Relaxed structures: Sc5Al3N8

A uniaxial stress strained Sc5Al3N8 along [1-100]. Positive strain is tensile. Indices refer to the conventional cell of the ordered crystal (R-3m). On the cubic axes of the simpler crystal in which Al and Sc aren't told apart, [1-100] is of the type <211>. The atoms and the rest of the lattice relaxed, so that the only stress is the imposed one.

Sc5Al3N8 (R-3m), -1.5% uniaxial strain along [1-100], relaxed in r2SCAN (VASP):
{"group": "C2/m", "cell": {"a": 5.252, "b": 3.093, "c": 20.098, "beta": 94.69}, "sites": [["Al", "2a", 0, 0, 0], ["Al", "4i", 0.1245, 0, 0.3774], ["N", "4i", 0.0623, 0, 0.1887], ["N", "4i", 0.0635, 0.5, 0.6788], ["N", "4i", 0.1874, 0, 0.5664], ["N", "4i", 0.1881, 0.5, 0.0562], ["Sc", "2d", 0, 0.5, 0.5], ["Sc", "4i", 0.1247, 0.5, 0.8776], ["Sc", "4i", 0.2493, 0.5, 0.255]]}

Sc5Al3N8 (R-3m), -1.5% uniaxial strain along [1-100], relaxed in PBEsol (Quantum ESPRESSO):
{"group": "C2/m", "cell": {"a": 5.228, "b": 3.078, "c": 19.958, "beta": 94.76}, "sites": [["Al", "2a", 0, 0, 0], ["Al", "4i", 0.1245, 0, 0.3772], ["N", "4i", 0.0623, 0, 0.1886], ["N", "4i", 0.0634, 0.5, 0.6796], ["N", "4i", 0.1874, 0, 0.5659], ["N", "4i", 0.1879, 0.5, 0.0568], ["Sc", "2d", 0, 0.5, 0.5], ["Sc", "4i", 0.1248, 0.5, 0.8774], ["Sc", "4i", 0.2494, 0.5, 0.2547]]}

Sc5Al3N8 (R-3m), -3% uniaxial strain along [1-100], relaxed in r2SCAN (VASP):
{"group": "C2/m", "cell": {"a": 5.172, "b": 3.107, "c": 20.136, "beta": 94.42}, "sites": [["Al", "2a", 0, 0, 0], ["Al", "4i", 0.1233, 0, 0.3774], ["N", "4i", 0.0617, 0, 0.1887], ["N", "4i", 0.067, 0.5, 0.6787], ["N", "4i", 0.1862, 0, 0.5664], ["N", "4i", 0.1903, 0.5, 0.0562], ["Sc", "2d", 0, 0.5, 0.5], ["Sc", "4i", 0.1238, 0.5, 0.8776], ["Sc", "4i", 0.2471, 0.5, 0.255]]}

Sc5Al3N8 (R-3m), -3% uniaxial strain along [1-100], relaxed in PBEsol (Quantum ESPRESSO):
{"group": "C2/m", "cell": {"a": 5.149, "b": 3.091, "c": 20.002, "beta": 94.53}, "sites": [["Al", "2a", 0, 0, 0], ["Al", "4i", 0.1234, 0, 0.3772], ["N", "4i", 0.0617, 0, 0.1886], ["N", "4i", 0.0664, 0.5, 0.6795], ["N", "4i", 0.1865, 0, 0.5659], ["N", "4i", 0.1899, 0.5, 0.0568], ["Sc", "2d", 0, 0.5, 0.5], ["Sc", "4i", 0.124, 0.5, 0.8774], ["Sc", "4i", 0.2474, 0.5, 0.2547]]}

Sc5Al3N8 (R-3m), -4.5% uniaxial strain along [1-100], relaxed in r2SCAN (VASP):
{"group": "C2/m", "cell": {"a": 5.092, "b": 3.122, "c": 20.182, "beta": 94.27}, "sites": [["Al", "2a", 0, 0, 0], ["Al", "4i", 0.1223, 0, 0.3774], ["N", "4i", 0.0612, 0, 0.1887], ["N", "4i", 0.0698, 0.5, 0.6787], ["N", "4i", 0.1854, 0, 0.5664], ["N", "4i", 0.1922, 0.5, 0.0561], ["Sc", "2d", 0, 0.5, 0.5], ["Sc", "4i", 0.1229, 0.5, 0.8776], ["Sc", "4i", 0.2453, 0.5, 0.255]]}

Sc5Al3N8 (R-3m), -4.5% uniaxial strain along [1-100], relaxed in PBEsol (Quantum ESPRESSO):
{"group": "C2/m", "cell": {"a": 5.069, "b": 3.106, "c": 20.054, "beta": 94.42}, "sites": [["Al", "2a", 0, 0, 0], ["Al", "4i", 0.1225, 0, 0.3772], ["N", "4i", 0.0613, 0, 0.1886], ["N", "4i", 0.0689, 0.5, 0.6795], ["N", "4i", 0.1857, 0, 0.566], ["N", "4i", 0.1915, 0.5, 0.0567], ["Sc", "2d", 0, 0.5, 0.5], ["Sc", "4i", 0.1232, 0.5, 0.8774], ["Sc", "4i", 0.2458, 0.5, 0.2547]]}

Sc5Al3N8 (R-3m), -4.5% uniaxial strain along [1-100], other dimensions held, relaxed in r2SCAN (VASP):
{"group": "C2/m", "cell": {"a": 5.092, "b": 3.079, "c": 20.061, "beta": 94.85}, "sites": [["Al", "2a", 0, 0, 0], ["Al", "4i", 0.1235, 0, 0.3774], ["N", "4i", 0.0618, 0, 0.1887], ["N", "4i", 0.0664, 0.5, 0.6785], ["N", "4i", 0.1865, 0, 0.5665], ["N", "4i", 0.1899, 0.5, 0.056], ["Sc", "2d", 0, 0.5, 0.5], ["Sc", "4i", 0.1239, 0.5, 0.8776], ["Sc", "4i", 0.2475, 0.5, 0.2551]]}

Sc5Al3N8 (R-3m), -4.5% uniaxial strain along [1-100], other dimensions held, relaxed in PBEsol (Quantum ESPRESSO):
{"group": "C2/m", "cell": {"a": 5.069, "b": 3.065, "c": 19.916, "beta": 94.87}, "sites": [["Al", "2a", 0, 0, 0], ["Al", "4i", 0.1235, 0, 0.3773], ["N", "4i", 0.0618, 0, 0.1886], ["N", "4i", 0.0661, 0.5, 0.6793], ["N", "4i", 0.1867, 0, 0.5661], ["N", "4i", 0.1896, 0.5, 0.0566], ["Sc", "2d", 0, 0.5, 0.5], ["Sc", "4i", 0.1241, 0.5, 0.8775], ["Sc", "4i", 0.2477, 0.5, 0.2548]]}
